Relaxed structures: TaZrInAl

Superlattices of TaZrInAl and TaZrInGa were built with (001) interfaces. Each has n planes of Al and then n of Ga, and n was varied. Each stands free: its atoms and lattice relaxed, so the two kinds of layer share one in-plane lattice. The two pure crystals are given unstrained, in the same structure.

TaZrInAl (P4mm), relaxed in SCAN (VASP):
{"group": "P4mm", "cell": {"a": 2.978, "c": 8.518}, "sites": [["Al", "1b", 0.5, 0.5, 0.2185], ["In", "1b", 0.5, 0.5, 0.7381], ["Ta", "1a", 0, 0, 0.998], ["Zr", "1a", 0, 0, 0.4592]]}

TaZrInAl (P4mm), relaxed in HSE06 (our DFT code):
{"group": "P4mm", "cell": {"a": 2.989, "c": 8.544}, "sites": [["Al", "1b", 0.5, 0.5, 0.2201], ["In", "1b", 0.5, 0.5, 0.7371], ["Ta", "1a", 0, 0, 0.9989], ["Zr", "1a", 0, 0, 0.4576]]}

Ta2Zr2In2AlGa (P4mm), 1 + 1 superlattice, relaxed in PBEsol (our DFT code):
{"group": "P4mm", "cell": {"a": 2.977, "c": 16.796}, "sites": [["Al", "1b", 0.5, 0.5, 0.6098], ["Ga", "1b", 0.5, 0.5, 0.111], ["In", "1b", 0.5, 0.5, 0.3661], ["In", "1b", 0.5, 0.5, 0.8706], ["Ta", "1a", 0, 0, 0.0017], ["Ta", "1a", 0, 0, 0.4979], ["Zr", "1a", 0, 0, 0.2265], ["Zr", "1a", 0, 0, 0.7302]]}

Ta2Zr2In2AlGa (P4mm), 1 + 1 superlattice, relaxed in SCAN (VASP):
{"group": "P4mm", "cell": {"a": 2.983, "c": 16.879}, "sites": [["Al", "1b", 0.5, 0.5, 0.6088], ["Ga", "1b", 0.5, 0.5, 0.1109], ["In", "1b", 0.5, 0.5, 0.3666], ["In", "1b", 0.5, 0.5, 0.8711], ["Ta", "1a", 0, 0, 0.002], ["Ta", "1a", 0, 0, 0.4979], ["Zr", "1a", 0, 0, 0.2266], ["Zr", "1a", 0, 0, 0.7298]]}

Ta2Zr2In2AlGa (P4mm), 1 + 1 superlattice, relaxed in HSE06 (our DFT code):
{"group": "P4mm", "cell": {"a": 2.995, "c": 16.952}, "sites": [["Al", "1b", 0.5, 0.5, 0.6099], ["Ga", "1b", 0.5, 0.5, 0.111], ["In", "1b", 0.5, 0.5, 0.3669], ["In", "1b", 0.5, 0.5, 0.8703], ["Ta", "1a", 0, 0, 0.0013], ["Ta", "1a", 0, 0, 0.4986], ["Zr", "1a", 0, 0, 0.2266], ["Zr", "1a", 0, 0, 0.7292]]}

Ta2Zr2In2AlGa (P4mm), 2 + 2 superlattice, relaxed in r2SCAN (our DFT code):
{"group": "P4mm", "cell": {"a": 2.991, "c": 33.927}, "sites": [["Al", "1b", 0.5, 0.5, 0.5537], ["Al", "1b", 0.5, 0.5, 0.8056], ["Ga", "1b", 0.5, 0.5, 0.0562], ["Ga", "1b", 0.5, 0.5, 0.3044], ["In", "1b", 0.5, 0.5, 0.1845], ["In", "1b", 0.5, 0.5, 0.4325], ["In", "1b", 0.5, 0.5, 0.6843], ["In", "1b", 0.5, 0.5, 0.9364], ["Ta", "1a", 0, 0, 0.0015], ["Ta", "1a", 0, 0, 0.2498], ["Ta", "1a", 0, 0, 0.498], ["Ta", "1a", 0, 0, 0.7497], ["Zr", "1a", 0, 0, 0.1143], ["Zr", "1a", 0, 0, 0.3626], ["Zr", "1a", 0, 0, 0.6142], ["Zr", "1a", 0, 0, 0.866]]}

Ta2Zr2In2AlGa (P4mm), 2 + 2 superlattice, relaxed in PBEsol (our DFT code):
{"group": "P4mm", "cell": {"a": 2.972, "c": 33.6}, "sites": [["Al", "1b", 0.5, 0.5, 0.5538], ["Al", "1b", 0.5, 0.5, 0.8058], ["Ga", "1b", 0.5, 0.5, 0.0564], ["Ga", "1b", 0.5, 0.5, 0.3045], ["In", "1b", 0.5, 0.5, 0.1843], ["In", "1b", 0.5, 0.5, 0.4321], ["In", "1b", 0.5, 0.5, 0.6841], ["In", "1b", 0.5, 0.5, 0.9363], ["Ta", "1a", 0, 0, 0.0016], ["Ta", "1a", 0, 0, 0.2497], ["Ta", "1a", 0, 0, 0.4977], ["Ta", "1a", 0, 0, 0.7496], ["Zr", "1a", 0, 0, 0.1145], ["Zr", "1a", 0, 0, 0.3626], ["Zr", "1a", 0, 0, 0.6144], ["Zr", "1a", 0, 0, 0.8663]]}

Ta2Zr2In2AlGa (P4mm), 2 + 2 superlattice, relaxed in HSE06 (our DFT code):
{"group": "P4mm", "cell": {"a": 2.989, "c": 33.92}, "sites": [["Al", "1b", 0.5, 0.5, 0.554], ["Al", "1b", 0.5, 0.5, 0.8055], ["Ga", "1b", 0.5, 0.5, 0.0562], ["Ga", "1b", 0.5, 0.5, 0.3047], ["In", "1b", 0.5, 0.5, 0.1845], ["In", "1b", 0.5, 0.5, 0.4327], ["In", "1b", 0.5, 0.5, 0.6842], ["In", "1b", 0.5, 0.5, 0.9359], ["Ta", "1a", 0, 0, 0.0011], ["Ta", "1a", 0, 0, 0.2497], ["Ta", "1a", 0, 0, 0.4982], ["Ta", "1a", 0, 0, 0.7496], ["Zr", "1a", 0, 0, 0.1145], ["Zr", "1a", 0, 0, 0.363], ["Zr", "1a", 0, 0, 0.6143], ["Zr", "1a", 0, 0, 0.8658]]}

Ta2Zr2In2AlGa (P4mm), 3 + 3 superlattice, relaxed in r2SCAN (our DFT code):
{"group": "P4mm", "cell": {"a": 2.991, "c": 50.925}, "sites": [["Al", "1b", 0.5, 0.5, 0.5351], ["Al", "1b", 0.5, 0.5, 0.7031], ["Al", "1b", 0.5, 0.5, 0.871], ["Ga", "1b", 0.5, 0.5, 0.0381], ["Ga", "1b", 0.5, 0.5, 0.2035], ["Ga", "1b", 0.5, 0.5, 0.3689], ["In", "1b", 0.5, 0.5, 0.1237], ["In", "1b", 0.5, 0.5, 0.2891], ["In", "1b", 0.5, 0.5, 0.4543], ["In", "1b", 0.5, 0.5, 0.6222], ["In", "1b", 0.5, 0.5, 0.7902], ["In", "1b", 0.5, 0.5, 0.9583], ["Ta", "1a", 0, 0, 0.0017], ["Ta", "1a", 0, 0, 0.1672], ["Ta", "1a", 0, 0, 0.3326], ["Ta", "1a", 0, 0, 0.498], ["Ta", "1a", 0, 0, 0.6659], ["Ta", "1a", 0, 0, 0.8338], ["Zr", "1a", 0, 0, 0.0769], ["Zr", "1a", 0, 0, 0.2422], ["Zr", "1a", 0, 0, 0.4077], ["Zr", "1a", 0, 0, 0.5755], ["Zr", "1a", 0, 0, 0.7434], ["Zr", "1a", 0, 0, 0.9113]]}

Ta2Zr2In2AlGa (P4mm), 3 + 3 superlattice, relaxed in PBEsol (our DFT code):
{"group": "P4mm", "cell": {"a": 2.972, "c": 50.443}, "sites": [["Al", "1b", 0.5, 0.5, 0.5351], ["Al", "1b", 0.5, 0.5, 0.7032], ["Al", "1b", 0.5, 0.5, 0.8712], ["Ga", "1b", 0.5, 0.5, 0.0383], ["Ga", "1b", 0.5, 0.5, 0.2036], ["Ga", "1b", 0.5, 0.5, 0.3689], ["In", "1b", 0.5, 0.5, 0.1236], ["In", "1b", 0.5, 0.5, 0.2889], ["In", "1b", 0.5, 0.5, 0.4541], ["In", "1b", 0.5, 0.5, 0.6221], ["In", "1b", 0.5, 0.5, 0.7901], ["In", "1b", 0.5, 0.5, 0.9582], ["Ta", "1a", 0, 0, 0.0018], ["Ta", "1a", 0, 0, 0.1672], ["Ta", "1a", 0, 0, 0.3325], ["Ta", "1a", 0, 0, 0.4978], ["Ta", "1a", 0, 0, 0.6658], ["Ta", "1a", 0, 0, 0.8338], ["Zr", "1a", 0, 0, 0.077], ["Zr", "1a", 0, 0, 0.2423], ["Zr", "1a", 0, 0, 0.4077], ["Zr", "1a", 0, 0, 0.5755], ["Zr", "1a", 0, 0, 0.7436], ["Zr", "1a", 0, 0, 0.9116]]}

Ta2Zr2In2AlGa (P4mm), 3 + 3 superlattice, relaxed in HSE06 (our DFT code):
{"group": "P4mm", "cell": {"a": 2.989, "c": 50.907}, "sites": [["Al", "1b", 0.5, 0.5, 0.5354], ["Al", "1b", 0.5, 0.5, 0.7031], ["Al", "1b", 0.5, 0.5, 0.8709], ["Ga", "1b", 0.5, 0.5, 0.038], ["Ga", "1b", 0.5, 0.5, 0.2036], ["Ga", "1b", 0.5, 0.5, 0.3693], ["In", "1b", 0.5, 0.5, 0.1235], ["In", "1b", 0.5, 0.5, 0.2891], ["In", "1b", 0.5, 0.5, 0.4546], ["In", "1b", 0.5, 0.5, 0.6223], ["In", "1b", 0.5, 0.5, 0.79], ["In", "1b", 0.5, 0.5, 0.9579], ["Ta", "1a", 0, 0, 0.0013], ["Ta", "1a", 0, 0, 0.167], ["Ta", "1a", 0, 0, 0.3326], ["Ta", "1a", 0, 0, 0.4983], ["Ta", "1a", 0, 0, 0.6659], ["Ta", "1a", 0, 0, 0.8336], ["Zr", "1a", 0, 0, 0.0768], ["Zr", "1a", 0, 0, 0.2424], ["Zr", "1a", 0, 0, 0.4081], ["Zr", "1a", 0, 0, 0.5756], ["Zr", "1a", 0, 0, 0.7433], ["Zr", "1a", 0, 0, 0.911]]}

TaZrInGa (P4mm), relaxed in PBEsol (our DFT code):
{"group": "P4mm", "cell": {"a": 2.985, "c": 8.309}, "sites": [["Ga", "1b", 0.5, 0.5, 0.2216], ["In", "1b", 0.5, 0.5, 0.7367], ["Ta", "1a", 0, 0, 0.0011], ["Zr", "1a", 0, 0, 0.4544]]}

TaZrInGa (P4mm), relaxed in HSE06 (our DFT code):
{"group": "P4mm", "cell": {"a": 2.999, "c": 8.415}, "sites": [["Ga", "1b", 0.5, 0.5, 0.2216], ["In", "1b", 0.5, 0.5, 0.7372], ["Ta", "1a", 0, 0, 0.0007], ["Zr", "1a", 0, 0, 0.4542]]}
